Relaxed structures: VCrP2Se8

One point defect at a time was put into VCrP2Se8: Cr-on-P antisite; Se vacancy (site 2 of 4). The perfect cell has 36 atoms. Its lattice was held, and the atoms relaxed.

VCrP2Se8 (P1), spin-polarized, relaxed in r2SCAN+rVV10:
36
Lattice="-5.5702 3.8459 -6.4581 5.9389 3.8459 -6.4136 0.1843 -7.6918 -6.4359" pbc="T T T"
Se 1.954 -0.032 -14.833
Se -0.761 1.956 -14.172
Se -1.074 -1.829 -13.87
P 2.739 -1.845 -13.91
V 0.371 -3.782 -12.874
Cr 0.368 0.023 -12.872
V 0.371 3.91 -12.874
Se 1.81 -1.83 -11.873
Se 1.81 5.862 -11.873
P -2 -1.847 -11.831
P 3.755 1.999 -11.809
Se -4.257 -1.89 -11.595
Se 1.498 1.956 -11.572
Se 4.537 -3.877 -10.889
Se -1.22 -3.701 -10.938
Se -1.218 -0.031 -10.911
Se 4.534 0.145 -10.916
Se -1.22 3.991 -10.938
Se 1.772 -3.7 -8.368
Se 1.77 -0.032 -8.397
Se -3.983 0.145 -8.391
Se -3.984 3.814 -8.419
Se 1.772 3.991 -8.368
Se -0.945 -5.736 -7.736
Se -0.945 1.956 -7.736
P 2.555 -1.845 -7.475
P -3.2 2.001 -7.497
Se -1.259 -1.829 -7.435
Se 4.496 2.016 -7.412
Cr 0.184 -7.669 -6.436
V 0.187 -3.782 -6.438
Cr 0.184 0.023 -6.436
Se 1.626 -1.83 -5.437
P 3.571 1.999 -5.373
Se 1.314 1.956 -5.137
Se -1.402 -0.031 -4.475

VCrP2Se8 (started in P1), spin-polarized, relaxed in rVV10 (doubtful: it relaxed to a cell whose proportions differ from the given one's by over 8%):
{"group": "C2", "cell": {"a": 11.744, "b": 7.704, "c": 6.408, "beta": 91.13}, "sites": [["Cr", "2b", 0, 0.0051, 0.5], ["P", "4c", 0.2052, 0.7602, 0.3347], ["Se", "4c", 0.0969, 0.2551, 0.71], ["Se", "4c", 0.1259, 0.7614, 0.6584], ["Se", "4c", 0.1323, 0.5145, 0.195], ["Se", "4c", 0.1327, 0.0006, 0.1912], ["V", "2b", 0, 0.5054, 0.5]]}

A neutral Cr-on-P antisite in VCrP2Se8 (P1), 36-atom cell, spin-polarized, relaxed in r2SCAN+rVV10:
36
Lattice="-5.5702 3.8459 -6.4581 5.9389 3.8459 -6.4136 0.1843 -7.6918 -6.4359" pbc="T T T"
Se 1.972 -0.039 -14.815
Se -0.769 1.953 -14.183
P 2.742 -1.859 -13.889
Se -1.002 -1.847 -13.947
Cr 0.351 0.029 -12.864
V 0.337 3.91 -12.858
V 0.269 -3.719 -12.814
Se 1.828 5.873 -11.872
Cr -1.956 -1.877 -11.847
Se 1.812 -1.813 -11.849
P 3.724 2.022 -11.843
Se -4.276 -1.88 -11.645
Se 1.488 1.962 -11.564
Se -1.211 3.99 -10.954
Se 4.529 -3.891 -10.9
Se -1.168 0.01 -10.905
Se 4.546 0.179 -10.913
Se -1.085 -3.752 -10.847
Se 1.744 -3.698 -8.417
Se 1.751 -0.035 -8.404
Se -3.975 0.14 -8.407
Se -4 3.806 -8.44
Se 1.763 3.973 -8.302
Se -0.947 -5.739 -7.725
Se -0.96 1.995 -7.699
P 2.533 -1.879 -7.513
P -3.222 1.993 -7.513
Se -1.246 -1.83 -7.445
Se 4.506 2.002 -7.428
Cr 0.185 -7.662 -6.426
V 0.139 -3.8 -6.381
Cr 0.188 0.032 -6.433
Se 1.652 -1.851 -5.451
P 3.553 2.001 -5.401
Se 1.318 1.959 -5.141
Se -1.407 -0.035 -4.48

A neutral Cr-on-P antisite in VCrP2Se8 (P1), 36-atom cell, spin-polarized, relaxed in rVV10 (doubtful: it relaxed to a cell whose proportions differ from the given one's by over 8%):
36
Lattice="-5.7032 3.8521 -6.4456 6.0409 3.8521 -6.3668 0.1689 -7.7041 -6.4062" pbc="T T T"
Se 1.956 -0.007 -14.756
Se -0.781 1.959 -14.172
Se -1.077 -1.843 -13.93
P 2.775 -1.865 -13.826
V 0.226 -3.724 -12.771
Cr 0.305 0.036 -12.804
V 0.331 3.888 -12.813
Cr -1.993 -1.855 -11.799
Se 1.774 -1.822 -11.765
Se 1.811 5.868 -11.787
P 3.759 2.004 -11.746
Se -4.351 -1.885 -11.583
Se 1.443 1.964 -11.456
Se -1.267 3.964 -10.877
Se 4.595 -3.864 -10.824
Se -1.179 -3.743 -10.77
Se -1.244 0.052 -10.825
Se 4.604 0.118 -10.832
Se -4.122 3.819 -8.459
Se 1.717 -3.704 -8.418
Se 1.757 0.02 -8.369
Se -4.097 0.093 -8.399
Se 1.77 3.946 -8.283
Se -0.943 -5.749 -7.736
Se -0.957 2.003 -7.708
P 2.578 -1.861 -7.479
P -3.285 1.995 -7.5
Se -1.274 -1.833 -7.428
Se 4.593 1.983 -7.399
Cr 0.169 -7.674 -6.408
V 0.175 -3.835 -6.368
Cr 0.167 0.049 -6.389
Se 1.64 -1.852 -5.39
P 3.584 1.997 -5.341
Se 1.284 1.979 -5.058
Se -1.45 -0.014 -4.426

A neutral Se vacancy (site 2 of 4) in VCrP2Se8 (P1), 36-atom cell, spin-polarized, relaxed in r2SCAN+rVV10:
35
Lattice="-5.5702 3.8459 -6.4581 5.9389 3.8459 -6.4136 0.1843 -7.6918 -6.4359" pbc="T T T"
Se 1.98 -0.04 -14.808
Se -0.726 1.966 -14.167
P 2.76 -1.871 -13.899
Se -1.071 -1.793 -13.869
V 0.276 -3.701 -12.913
Cr 0.392 0.042 -12.851
Cr 0.363 7.679 -12.853
V 0.296 3.951 -12.821
Se 1.825 -1.846 -11.863
Se 1.822 5.86 -11.854
P -2.015 -1.817 -11.823
P 3.732 1.998 -11.799
Se -4.242 -1.911 -11.55
Se 1.504 1.98 -11.532
Se -1.219 4.1 -10.97
Se 4.521 -3.934 -10.94
Se -1.16 -3.685 -10.946
Se -1.2 -0.02 -10.897
Se 4.577 0.157 -10.882
Se 1.771 -3.71 -8.385
Se 1.802 -0.037 -8.396
Se -3.947 0.173 -8.408
Se -3.924 3.838 -8.375
Se 1.805 3.979 -8.354
Se -0.912 -5.748 -7.715
Se -0.876 1.963 -7.697
P 2.582 -1.883 -7.5
P -3.191 1.987 -7.486
Se -1.29 -1.923 -7.446
Se 4.533 2.013 -7.436
Cr 0.149 -0.091 -6.547
V 0.136 -3.806 -6.39
Se 1.645 -1.824 -5.461
P 3.288 2.031 -5.509
Se -1.354 -0.029 -4.528

A neutral Se vacancy (site 2 of 4) in VCrP2Se8 (P1), 36-atom cell, spin-polarized, relaxed in rVV10 (doubtful: it relaxed to a cell whose proportions differ from the given one's by over 8%):
35
Lattice="-5.7032 3.8521 -6.4456 6.0409 3.8521 -6.3668 0.1689 -7.7041 -6.4062" pbc="T T T"
Se 1.962 -0.031 -14.754
Se -0.716 1.98 -14.153
P 2.805 -1.884 -13.822
Se -1.14 -1.781 -13.843
V 0.234 -3.692 -12.919
Cr 0.358 0.058 -12.789
V 0.286 3.943 -12.757
Cr 6.188 -3.845 -12.747
Se 1.773 -1.877 -11.776
Se 1.789 5.869 -11.764
P -2.107 -1.832 -11.74
P 3.78 1.987 -11.695
Se -4.425 -1.887 -11.462
Se 1.468 1.989 -11.428
Se 4.572 -3.95 -10.85
Se -1.215 -3.744 -10.89
Se -1.243 4.069 -10.887
Se -1.265 0.018 -10.822
Se 4.618 0.112 -10.793
Se 1.764 -3.73 -8.36
Se 1.81 0.014 -8.381
Se -4.098 0.134 -8.372
Se -4.066 3.869 -8.377
Se 1.836 3.914 -8.303
Se -0.902 -5.754 -7.727
Se -0.878 1.969 -7.723
P 2.642 -1.848 -7.455
P -3.255 2 -7.466
Se -1.322 -1.927 -7.437
Se 4.621 1.999 -7.409
Cr 0.121 -0.072 -6.537
V 0.189 -3.82 -6.404
P 3.321 2.008 -5.466
Se 1.643 -1.787 -5.393
Se -1.39 0.026 -4.502
